Relaxed structures: Ga5AlN4P2

In Ga5AlN4P2, every P atom was replaced by As or Sb. Each began in the structure of Ga5AlN4P2, and the atoms and the lattice relaxed within its symmetry.

Ga5AlN4P2 (P3m1), relaxed in r2SCAN (our DFT code):
{"group": "P3m1", "cell": {"a": 3.381, "c": 16.854}, "sites": [["Al", "1a", 0, 0, 0.4803], ["Ga", "1a", 0, 0, 0.1856], ["Ga", "1a", 0, 0, 0.8336], ["Ga", "1c", "2/3", "1/3", 0.3348], ["Ga", "1c", "2/3", "1/3", 0.6841], ["Ga", "1c", "2/3", "1/3", 0.9836], ["N", "1a", 0, 0, 0.3022], ["N", "1a", 0, 0, 0.9497], ["N", "1c", "2/3", "1/3", 0.4514], ["N", "1c", "2/3", "1/3", 0.8002], ["P", "1a", 0, 0, 0.6209], ["P", "1c", "2/3", "1/3", 0.1235]]}

Ga5AlN4P2 (P3m1), relaxed in PBEsol (our DFT code):
{"group": "P3m1", "cell": {"a": 3.372, "c": 16.888}, "sites": [["Al", "1a", 0, 0, 0.4796], ["Ga", "1a", 0, 0, 0.1863], ["Ga", "1a", 0, 0, 0.8338], ["Ga", "1c", "2/3", "1/3", 0.3347], ["Ga", "1c", "2/3", "1/3", 0.6847], ["Ga", "1c", "2/3", "1/3", 0.9835], ["N", "1a", 0, 0, 0.3025], ["N", "1a", 0, 0, 0.9498], ["N", "1c", "2/3", "1/3", 0.4513], ["N", "1c", "2/3", "1/3", 0.8003], ["P", "1a", 0, 0, 0.6203], ["P", "1c", "2/3", "1/3", 0.1232]]}

Ga5AlN4P2 (P3m1), relaxed in BEEF-vdW (VASP):
{"group": "P3m1", "cell": {"a": 3.423, "c": 17.096}, "sites": [["Al", "1a", 0, 0, 0.4807], ["Ga", "1a", 0, 0, 0.1855], ["Ga", "1a", 0, 0, 0.8336], ["Ga", "1c", "2/3", "1/3", 0.3353], ["Ga", "1c", "2/3", "1/3", 0.6833], ["Ga", "1c", "2/3", "1/3", 0.9843], ["N", "1a", 0, 0, 0.3022], ["N", "1a", 0, 0, 0.9497], ["N", "1c", "2/3", "1/3", 0.4522], ["N", "1c", "2/3", "1/3", 0.7993], ["P", "1a", 0, 0, 0.6202], ["P", "1c", "2/3", "1/3", 0.1238]]}

Ga5AlN4P2 (P3m1), relaxed in HISS (our DFT code):
{"group": "P3m1", "cell": {"a": 3.361, "c": 16.727}, "sites": [["Al", "1a", 0, 0, 0.4808], ["Ga", "1a", 0, 0, 0.1855], ["Ga", "1a", 0, 0, 0.8335], ["Ga", "1c", "2/3", "1/3", 0.3349], ["Ga", "1c", "2/3", "1/3", 0.684], ["Ga", "1c", "2/3", "1/3", 0.9833], ["N", "1a", 0, 0, 0.3021], ["N", "1a", 0, 0, 0.9496], ["N", "1c", "2/3", "1/3", 0.451], ["N", "1c", "2/3", "1/3", 0.8005], ["P", "1a", 0, 0, 0.6214], ["P", "1c", "2/3", "1/3", 0.1234]]}

Ga5AlN4P2 (P3m1), relaxed in HSE06 (our DFT code):
{"group": "P3m1", "cell": {"a": 3.382, "c": 16.844}, "sites": [["Al", "1a", 0, 0, 0.4802], ["Ga", "1a", 0, 0, 0.1858], ["Ga", "1a", 0, 0, 0.8336], ["Ga", "1c", "2/3", "1/3", 0.3349], ["Ga", "1c", "2/3", "1/3", 0.6841], ["Ga", "1c", "2/3", "1/3", 0.9834], ["N", "1a", 0, 0, 0.3025], ["N", "1a", 0, 0, 0.9496], ["N", "1c", "2/3", "1/3", 0.4513], ["N", "1c", "2/3", "1/3", 0.8003], ["P", "1a", 0, 0, 0.6207], ["P", "1c", "2/3", "1/3", 0.1235]]}

Ga5AlN4As2 (P3m1), relaxed in r2SCAN (our DFT code):
{"group": "P3m1", "cell": {"a": 3.417, "c": 17.236}, "sites": [["Al", "1a", 0, 0, 0.4765], ["As", "1a", 0, 0, 0.6195], ["As", "1c", "2/3", "1/3", 0.1223], ["Ga", "1a", 0, 0, 0.1912], ["Ga", "1a", 0, 0, 0.8336], ["Ga", "1c", "2/3", "1/3", 0.3355], ["Ga", "1c", "2/3", "1/3", 0.6886], ["Ga", "1c", "2/3", "1/3", 0.979], ["N", "1a", 0, 0, 0.3047], ["N", "1a", 0, 0, 0.9476], ["N", "1c", "2/3", "1/3", 0.4498], ["N", "1c", "2/3", "1/3", 0.8017]]}

Ga5AlN4As2 (P3m1), relaxed in PBEsol (our DFT code):
{"group": "P3m1", "cell": {"a": 3.406, "c": 17.285}, "sites": [["Al", "1a", 0, 0, 0.4755], ["As", "1a", 0, 0, 0.6187], ["As", "1c", "2/3", "1/3", 0.1219], ["Ga", "1a", 0, 0, 0.1918], ["Ga", "1a", 0, 0, 0.8339], ["Ga", "1c", "2/3", "1/3", 0.3353], ["Ga", "1c", "2/3", "1/3", 0.6894], ["Ga", "1c", "2/3", "1/3", 0.979], ["N", "1a", 0, 0, 0.3051], ["N", "1a", 0, 0, 0.9477], ["N", "1c", "2/3", "1/3", 0.4497], ["N", "1c", "2/3", "1/3", 0.802]]}

Ga5AlN4As2 (P3m1), relaxed in BEEF-vdW (VASP):
{"group": "P3m1", "cell": {"a": 3.465, "c": 17.562}, "sites": [["Al", "1a", 0, 0, 0.4762], ["As", "1a", 0, 0, 0.6185], ["As", "1c", "2/3", "1/3", 0.1228], ["Ga", "1a", 0, 0, 0.1918], ["Ga", "1a", 0, 0, 0.8336], ["Ga", "1c", "2/3", "1/3", 0.336], ["Ga", "1c", "2/3", "1/3", 0.6883], ["Ga", "1c", "2/3", "1/3", 0.9793], ["N", "1a", 0, 0, 0.3052], ["N", "1a", 0, 0, 0.9472], ["N", "1c", "2/3", "1/3", 0.4502], ["N", "1c", "2/3", "1/3", 0.8008]]}

Ga5AlN4As2 (P3m1), relaxed in HISS (our DFT code):
{"group": "P3m1", "cell": {"a": 3.401, "c": 17.056}, "sites": [["Al", "1a", 0, 0, 0.4764], ["As", "1a", 0, 0, 0.6198], ["As", "1c", "2/3", "1/3", 0.1227], ["Ga", "1a", 0, 0, 0.1901], ["Ga", "1a", 0, 0, 0.8342], ["Ga", "1c", "2/3", "1/3", 0.3349], ["Ga", "1c", "2/3", "1/3", 0.6884], ["Ga", "1c", "2/3", "1/3", 0.9801], ["N", "1a", 0, 0, 0.3043], ["N", "1a", 0, 0, 0.948], ["N", "1c", "2/3", "1/3", 0.4492], ["N", "1c", "2/3", "1/3", 0.802]]}

Ga5AlN4As2 (P3m1), relaxed in HSE06 (our DFT code):
{"group": "P3m1", "cell": {"a": 3.417, "c": 17.232}, "sites": [["Al", "1a", 0, 0, 0.4757], ["As", "1a", 0, 0, 0.6191], ["As", "1c", "2/3", "1/3", 0.1224], ["Ga", "1a", 0, 0, 0.191], ["Ga", "1a", 0, 0, 0.834], ["Ga", "1c", "2/3", "1/3", 0.3351], ["Ga", "1c", "2/3", "1/3", 0.6891], ["Ga", "1c", "2/3", "1/3", 0.9794], ["N", "1a", 0, 0, 0.3048], ["N", "1a", 0, 0, 0.9478], ["N", "1c", "2/3", "1/3", 0.4494], ["N", "1c", "2/3", "1/3", 0.8021]]}

Ga5AlN4Sb2 (P3m1), unstable to distortion according to a learned potential, relaxed in r2SCAN (our DFT code):
{"group": "P3m1", "cell": {"a": 3.154, "c": 23.216}, "sites": [["Al", "1a", 0, 0, 0.4583], ["Ga", "1a", 0, 0, 0.2351], ["Ga", "1a", 0, 0, 0.8483], ["Ga", "1c", "2/3", "1/3", 0.3489], ["Ga", "1c", "2/3", "1/3", 0.7347], ["Ga", "1c", "2/3", "1/3", 0.9615], ["N", "1a", 0, 0, 0.3217], ["N", "1a", 0, 0, 0.9322], ["N", "1c", "2/3", "1/3", 0.4339], ["N", "1c", "2/3", "1/3", 0.8204], ["Sb", "1a", 0, 0, 0.577], ["Sb", "1c", "2/3", "1/3", 0.0779]]}

Ga5AlN4Sb2 (P3m1), unstable to distortion according to a learned potential, relaxed in PBEsol (our DFT code):
{"group": "P3m1", "cell": {"a": 3.151, "c": 22.258}, "sites": [["Al", "1a", 0, 0, 0.4614], ["Ga", "1a", 0, 0, 0.2282], ["Ga", "1a", 0, 0, 0.8457], ["Ga", "1c", "2/3", "1/3", 0.3472], ["Ga", "1c", "2/3", "1/3", 0.7269], ["Ga", "1c", "2/3", "1/3", 0.9637], ["N", "1a", 0, 0, 0.3193], ["N", "1a", 0, 0, 0.9334], ["N", "1c", "2/3", "1/3", 0.4362], ["N", "1c", "2/3", "1/3", 0.8167], ["Sb", "1a", 0, 0, 0.5859], ["Sb", "1c", "2/3", "1/3", 0.0854]]}

Ga5AlN4Sb2 (P3m1), unstable to distortion according to a learned potential, relaxed in BEEF-vdW (VASP):
{"group": "P3m1", "cell": {"a": 3.207, "c": 23.379}, "sites": [["Al", "1a", 0, 0, 0.459], ["Ga", "1a", 0, 0, 0.2339], ["Ga", "1a", 0, 0, 0.8475], ["Ga", "1c", "2/3", "1/3", 0.3493], ["Ga", "1c", "2/3", "1/3", 0.7324], ["Ga", "1c", "2/3", "1/3", 0.9616], ["N", "1a", 0, 0, 0.3222], ["N", "1a", 0, 0, 0.9323], ["N", "1c", "2/3", "1/3", 0.4353], ["N", "1c", "2/3", "1/3", 0.8196], ["Sb", "1a", 0, 0, 0.578], ["Sb", "1c", "2/3", "1/3", 0.0791]]}

Ga5AlN4Sb2 (P3m1), unstable to distortion according to a learned potential, relaxed in HISS (our DFT code):
{"group": "P3m1", "cell": {"a": 3.132, "c": 22.883}, "sites": [["Al", "1a", 0, 0, 0.4605], ["Ga", "1a", 0, 0, 0.2355], ["Ga", "1a", 0, 0, 0.8463], ["Ga", "1c", "2/3", "1/3", 0.3501], ["Ga", "1c", "2/3", "1/3", 0.7317], ["Ga", "1c", "2/3", "1/3", 0.9601], ["N", "1a", 0, 0, 0.3231], ["N", "1a", 0, 0, 0.9307], ["N", "1c", "2/3", "1/3", 0.436], ["N", "1c", "2/3", "1/3", 0.8179], ["Sb", "1a", 0, 0, 0.5806], ["Sb", "1c", "2/3", "1/3", 0.0775]]}

Ga5AlN4Sb2 (P3m1), unstable to distortion according to a learned potential, relaxed in HSE06 (our DFT code):
{"group": "P3m1", "cell": {"a": 3.15, "c": 22.657}, "sites": [["Al", "1a", 0, 0, 0.4619], ["Ga", "1a", 0, 0, 0.2331], ["Ga", "1a", 0, 0, 0.845], ["Ga", "1c", "2/3", "1/3", 0.3499], ["Ga", "1c", "2/3", "1/3", 0.7283], ["Ga", "1c", "2/3", "1/3", 0.9608], ["N", "1a", 0, 0, 0.3225], ["N", "1a", 0, 0, 0.9308], ["N", "1c", "2/3", "1/3", 0.4374], ["N", "1c", "2/3", "1/3", 0.816], ["Sb", "1a", 0, 0, 0.5841], ["Sb", "1c", "2/3", "1/3", 0.0802]]}

Ga5AlN4As2 (P3m1), held on the lattice of Ga5AlN4P2, relaxed in r2SCAN (our DFT code):
{"group": "P3m1", "cell": {"a": 3.381, "c": 16.852}, "sites": [["Al", "1a", 0, 0, 0.4757], ["As", "1a", 0, 0, 0.6186], ["As", "1c", "2/3", "1/3", 0.1218], ["Ga", "1a", 0, 0, 0.1909], ["Ga", "1a", 0, 0, 0.8334], ["Ga", "1c", "2/3", "1/3", 0.335], ["Ga", "1c", "2/3", "1/3", 0.6884], ["Ga", "1c", "2/3", "1/3", 0.979], ["N", "1a", 0, 0, 0.3056], ["N", "1a", 0, 0, 0.9485], ["N", "1c", "2/3", "1/3", 0.4504], ["N", "1c", "2/3", "1/3", 0.8026]]}

Ga5AlN4As2 (P3m1), held on the lattice of Ga5AlN4P2, relaxed in PBEsol (our DFT code):
{"group": "P3m1", "cell": {"a": 3.372, "c": 16.888}, "sites": [["Al", "1a", 0, 0, 0.4751], ["As", "1a", 0, 0, 0.618], ["As", "1c", "2/3", "1/3", 0.1212], ["Ga", "1a", 0, 0, 0.1917], ["Ga", "1a", 0, 0, 0.8334], ["Ga", "1c", "2/3", "1/3", 0.3351], ["Ga", "1c", "2/3", "1/3", 0.689], ["Ga", "1c", "2/3", "1/3", 0.9787], ["N", "1a", 0, 0, 0.3061], ["N", "1a", 0, 0, 0.9485], ["N", "1c", "2/3", "1/3", 0.4504], ["N", "1c", "2/3", "1/3", 0.8029]]}

Ga5AlN4As2 (P3m1), held on the lattice of Ga5AlN4P2, relaxed in BEEF-vdW (VASP):
{"group": "P3m1", "cell": {"a": 3.423, "c": 17.097}, "sites": [["Al", "1a", 0, 0, 0.4756], ["As", "1a", 0, 0, 0.6178], ["As", "1c", "2/3", "1/3", 0.1218], ["Ga", "1a", 0, 0, 0.1916], ["Ga", "1a", 0, 0, 0.8332], ["Ga", "1c", "2/3", "1/3", 0.3357], ["Ga", "1c", "2/3", "1/3", 0.688], ["Ga", "1c", "2/3", "1/3", 0.9789], ["N", "1a", 0, 0, 0.3062], ["N", "1a", 0, 0, 0.9481], ["N", "1c", "2/3", "1/3", 0.451], ["N", "1c", "2/3", "1/3", 0.802]]}

Ga5AlN4As2 (P3m1), held on the lattice of Ga5AlN4P2, relaxed in HISS (our DFT code):
{"group": "P3m1", "cell": {"a": 3.361, "c": 16.725}, "sites": [["Al", "1a", 0, 0, 0.4761], ["As", "1a", 0, 0, 0.6191], ["As", "1c", "2/3", "1/3", 0.1221], ["Ga", "1a", 0, 0, 0.1902], ["Ga", "1a", 0, 0, 0.8337], ["Ga", "1c", "2/3", "1/3", 0.3349], ["Ga", "1c", "2/3", "1/3", 0.6881], ["Ga", "1c", "2/3", "1/3", 0.9797], ["N", "1a", 0, 0, 0.3052], ["N", "1a", 0, 0, 0.9485], ["N", "1c", "2/3", "1/3", 0.4499], ["N", "1c", "2/3", "1/3", 0.8027]]}

Ga5AlN4As2 (P3m1), held on the lattice of Ga5AlN4P2, relaxed in HSE06 (our DFT code):
{"group": "P3m1", "cell": {"a": 3.382, "c": 16.844}, "sites": [["Al", "1a", 0, 0, 0.475], ["As", "1a", 0, 0, 0.6182], ["As", "1c", "2/3", "1/3", 0.1221], ["Ga", "1a", 0, 0, 0.1909], ["Ga", "1a", 0, 0, 0.8337], ["Ga", "1c", "2/3", "1/3", 0.3348], ["Ga", "1c", "2/3", "1/3", 0.6886], ["Ga", "1c", "2/3", "1/3", 0.9794], ["N", "1a", 0, 0, 0.3058], ["N", "1a", 0, 0, 0.9486], ["N", "1c", "2/3", "1/3", 0.4501], ["N", "1c", "2/3", "1/3", 0.8028]]}
